Relaxed structures: Sc4Ir2CoNi

In Sc4Ir2CoNi, a fraction x of the Sc atoms was replaced by Al. Every composition used one cell of 16 atoms with 8 of these sites, and the atoms and the lattice relaxed.

Sc4Ir2CoNi (C2/m), relaxed in r2SCAN:
{"group": "C2/m", "cell": {"a": 7.776, "b": 4.492, "c": 7.772, "beta": 109.42}, "sites": [["Co", "2d", 0, 0.5, 0.5], ["Ir", "4i", 0.2499, 0, 0.75], ["Ni", "2a", 0, 0, 0], ["Sc", "4i", 0.1243, 0.5, 0.873], ["Sc", "4i", 0.1257, 0, 0.3767]]}

Sc4Ir2CoNi (C2/m), relaxed in PBEsol:
{"group": "C2/m", "cell": {"a": 7.714, "b": 4.459, "c": 7.71, "beta": 109.38}, "sites": [["Co", "2d", 0, 0.5, 0.5], ["Ir", "4i", 0.25, 0.5, 0.2496], ["Ni", "2a", 0, 0, 0], ["Sc", "4i", 0.1241, 0.5, 0.8727], ["Sc", "4i", 0.1258, 0, 0.377]]}

Sc5Al3Ir4Co2Ni2 (Pm), spin-polarized, relaxed in PBEsol:
{"group": "Pm", "cell": {"a": 7.509, "b": 4.344, "c": 7.525, "beta": 109.47}, "sites": [["Al", "1a", 0.6237, 0, 0.8741], ["Al", "1b", 0.1256, 0.5, 0.8745], ["Al", "1b", 0.6242, 0.5, 0.3753], ["Co", "1a", 0.5049, 0, 0.5011], ["Co", "1b", 0.5001, 0.5, 0.9997], ["Ir", "1a", 0.2498, 0, 0.7532], ["Ir", "1a", 0.7478, 0, 0.2497], ["Ir", "1b", 0.2534, 0.5, 0.2464], ["Ir", "1b", 0.7504, 0.5, 0.75], ["Ni", "1a", 0.9991, 0, 0.9939], ["Ni", "1b", 0.9947, 0.5, 0.5058], ["Sc", "1a", 0.1275, 0, 0.3767], ["Sc", "1a", 0.3801, 0, 0.1223], ["Sc", "1a", 0.869, 0, 0.6265], ["Sc", "1b", 0.3821, 0.5, 0.6315], ["Sc", "1b", 0.8678, 0.5, 0.1192]]}

Sc3Al5Ir4Co2Ni2 (Pm), spin-polarized, relaxed in PBEsol:
{"group": "Pm", "cell": {"a": 7.404, "b": 4.253, "c": 7.404, "beta": 109.87}, "sites": [["Al", "1a", 0.1273, 0, 0.3745], ["Al", "1a", 0.6233, 0, 0.8743], ["Al", "1a", 0.8722, 0, 0.6256], ["Al", "1b", 0.1269, 0.5, 0.8759], ["Al", "1b", 0.623, 0.5, 0.3751], ["Co", "1a", 0.5115, 0, 0.5041], ["Co", "1b", 0.5001, 0.5, 0.0009], ["Ir", "1a", 0.2378, 0, 0.7456], ["Ir", "1a", 0.7544, 0, 0.2625], ["Ir", "1b", 0.2499, 0.5, 0.2494], ["Ir", "1b", 0.7563, 0.5, 0.7441], ["Ni", "1a", 0.9963, 0, 0.9862], ["Ni", "1b", 0.9931, 0.5, 0.5072], ["Sc", "1a", 0.3779, 0, 0.1247], ["Sc", "1b", 0.3777, 0.5, 0.6266], ["Sc", "1b", 0.8721, 0.5, 0.1234]]}

ScAl3Ir2CoNi (Cm), relaxed in r2SCAN:
{"group": "Cm", "cell": {"a": 7.524, "b": 4.136, "c": 7.546, "beta": 113.61}, "sites": [["Al", "2a", 0.1291, 0.5, 0.8719], ["Al", "2a", 0.3674, 0, 0.1243], ["Al", "2a", 0.3811, 0.5, 0.6261], ["Co", "2a", 0.0029, 0.5, 0.5121], ["Ir", "2a", 0.2397, 0.5, 0.2378], ["Ir", "2a", 0.2593, 0, 0.7586], ["Ni", "2a", 0.4984, 0.5, 0.9908], ["Sc", "2a", 0.1221, 0, 0.3784]]}

ScAl3Ir2CoNi (Cm), relaxed in PBEsol:
{"group": "Cm", "cell": {"a": 7.513, "b": 4.122, "c": 7.527, "beta": 113.76}, "sites": [["Al", "2a", 0.1289, 0.5, 0.8716], ["Al", "2a", 0.3682, 0, 0.1261], ["Al", "2a", 0.3804, 0.5, 0.6243], ["Co", "2a", 0.0028, 0.5, 0.5119], ["Ir", "2a", 0.2396, 0.5, 0.2375], ["Ir", "2a", 0.2594, 0, 0.759], ["Ni", "2a", 0.4986, 0.5, 0.9909], ["Sc", "2a", 0.1222, 0, 0.3787]]}

Al4Ir2CoNi (C2/m), relaxed in r2SCAN:
{"group": "C2/m", "cell": {"a": 7.451, "b": 4.021, "c": 7.438, "beta": 114.75}, "sites": [["Al", "4i", 0.1193, 0, 0.3762], ["Al", "4i", 0.1308, 0.5, 0.8734], ["Co", "2d", 0, 0.5, 0.5], ["Ir", "4i", 0.2407, 0.5, 0.25], ["Ni", "2a", 0, 0, 0]]}

Al4Ir2CoNi (C2/m), relaxed in PBEsol:
{"group": "C2/m", "cell": {"a": 7.454, "b": 4.011, "c": 7.442, "beta": 114.96}, "sites": [["Al", "4i", 0.1197, 0, 0.3766], ["Al", "4i", 0.1304, 0.5, 0.873], ["Co", "2d", 0, 0.5, 0.5], ["Ir", "4i", 0.2408, 0.5, 0.2493], ["Ni", "2a", 0, 0, 0]]}
